Relaxed structures: PtPdGe4

In PtPdGe4, one Pt atom in 4 was replaced by Ag or Au. All runs used one cell of 24 atoms, in which the atoms and the lattice relaxed.

PtPdGe4 (R-3m), relaxed in N12 (VASP):
{"group": "R-3m", "cell": {"a": 4.231, "c": 20.698}, "sites": [["Ge", "6c", 0, 0, 0.1256], ["Ge", "6c", 0, 0, 0.3754], ["Pd", "3b", 0, 0, 0.5], ["Pt", "3a", 0, 0, 0]]}

Ag substituting for Pt in PtPdGe4 (R-3m), 1 in 4, relaxed in r2SCAN (VASP):
24
Lattice="-0.0002 4.933 6.9726 -4.2724 2.4676 -6.9732 -4.2722 -2.4672 6.9732" pbc="T T T"
Ge -4.278 2.466 -4.292
Ge -6.364 1.259 -0.901
Ge -2.183 1.257 -0.904
Ge -4.273 4.881 -0.902
Pt -2.137 3.697 -0.004
Ge -4.274 2.465 0.88
Ge -4.277 0 2.624
Ge -6.41 3.698 2.624
Ge -2.143 3.697 2.623
Pd -4.277 2.464 3.482
Pd -0.004 2.466 3.484
Pd -2.142 6.165 3.481
Ge -6.411 1.232 4.342
Ge -2.142 1.233 4.343
Ge -4.277 4.929 4.342
Ge -4.273 2.465 6.085
Pt -2.137 1.232 6.97
Pt -4.273 4.931 6.97
Ag -0.001 4.932 6.97
Ge -4.273 0.051 7.87
Ge -6.365 3.671 7.868
Ge -2.183 3.673 7.87
Pd -2.141 3.698 10.458
Ge -4.278 2.465 11.26

Ag substituting for Pt in PtPdGe4 (R-3m), 1 in 4, relaxed in PBEsol (GPAW):
24
Lattice="-0.0002 4.9109 6.9417 -4.2557 2.4572 -6.9428 -4.2555 -2.4569 6.9428" pbc="T T T"
Ge -4.262 2.452 -4.278
Ge -6.345 1.249 -0.897
Ge -2.168 1.25 -0.901
Ge -4.259 4.865 -0.901
Pt -2.13 3.684 -0.006
Ge -4.256 2.456 0.878
Ge -4.258 0.002 2.617
Ge -6.385 3.679 2.616
Ge -2.134 3.681 2.614
Pd -4.258 2.456 3.468
Pd -0.006 2.451 3.465
Pd -2.131 6.139 3.466
Ge -6.384 1.229 4.318
Ge -2.135 1.227 4.321
Ge -4.258 4.908 4.321
Ge -4.256 2.454 6.057
Pt -2.129 1.226 6.94
Pt -4.255 4.911 6.94
Ag -0.002 4.909 6.939
Ge -4.259 0.044 7.834
Ge -6.345 3.661 7.834
Ge -2.169 3.659 7.838
Pd -2.135 3.679 10.414
Ge -4.262 2.451 11.214

Ag substituting for Pt in PtPdGe4 (R-3m), 1 in 4, relaxed in N12 (VASP):
24
Lattice="0.0017 4.9079 6.9377 -4.2494 2.4503 -6.9362 -4.2483 -2.4516 6.9351" pbc="T T T"
Ge -4.255 2.446 -4.271
Ge -6.331 1.251 -0.895
Ge -2.169 1.252 -0.899
Ge -4.25 4.856 -0.901
Pt -4.248 0 -0.002
Ge -4.249 2.453 0.876
Ge -4.252 -0.001 2.611
Ge -6.375 3.675 2.612
Ge -2.129 3.677 2.609
Pd -0.005 2.448 3.462
Pd -4.25 2.451 3.465
Pd -2.128 6.13 3.466
Ge -6.375 1.225 4.317
Ge -2.129 1.224 4.321
Ge -4.251 4.902 4.322
Ge -4.248 2.455 6.054
Pt -6.374 1.23 6.93
Pt -2.123 1.231 6.934
Ag 0 4.908 6.934
Ge -4.25 0.052 7.825
Ge -6.329 3.656 7.829
Ge -2.167 3.656 7.834
Pd -2.129 3.676 10.408
Ge -4.253 2.449 11.201

Au substituting for Pt in PtPdGe4 (R-3m), 1 in 4, relaxed in r2SCAN (VASP):
{"group": "R-3m", "cell": {"a": 8.548, "c": 20.902}, "sites": [["Au", "3a", 0, 0, 0], ["Ge", "6c", 0, 0, 0.1285], ["Ge", "6c", 0, 0, 0.3757], ["Ge", "18h", 0.0009, 0.5005, 0.1258], ["Ge", "18h", 0.0073, 0.5037, 0.3763], ["Pd", "3b", 0, 0, 0.5], ["Pd", "9d", 0, 0.5, 0.5], ["Pt", "9e", 0, 0.5, 0]]}

Au substituting for Pt in PtPdGe4 (R-3m), 1 in 4, relaxed in PBEsol (GPAW):
{"group": "R-3m", "cell": {"a": 8.513, "c": 20.836}, "sites": [["Au", "3a", 0, 0, 0], ["Ge", "6c", 0, 0, 0.1286], ["Ge", "6c", 0, 0, 0.3759], ["Ge", "18h", 0.001, 0.5005, 0.1258], ["Ge", "18h", 0.0072, 0.5036, 0.3765], ["Pd", "3b", 0, 0, 0.5], ["Pd", "9d", 0, 0.5, 0.5], ["Pt", "9e", 0, 0.5, 0]]}

Au substituting for Pt in PtPdGe4 (R-3m), 1 in 4, relaxed in N12 (VASP):
{"group": "R-3m", "cell": {"a": 8.503, "c": 20.793}, "sites": [["Au", "3a", 0, 0, 0], ["Ge", "6c", 0, 0, 0.1286], ["Ge", "6c", 0, 0, 0.3757], ["Ge", "18h", 0.0008, 0.5004, 0.1258], ["Ge", "18h", 0.0073, 0.5037, 0.3763], ["Pd", "3b", 0, 0, 0.5], ["Pd", "9d", 0, 0.5, 0.5], ["Pt", "9e", 0, 0.5, 0]]}
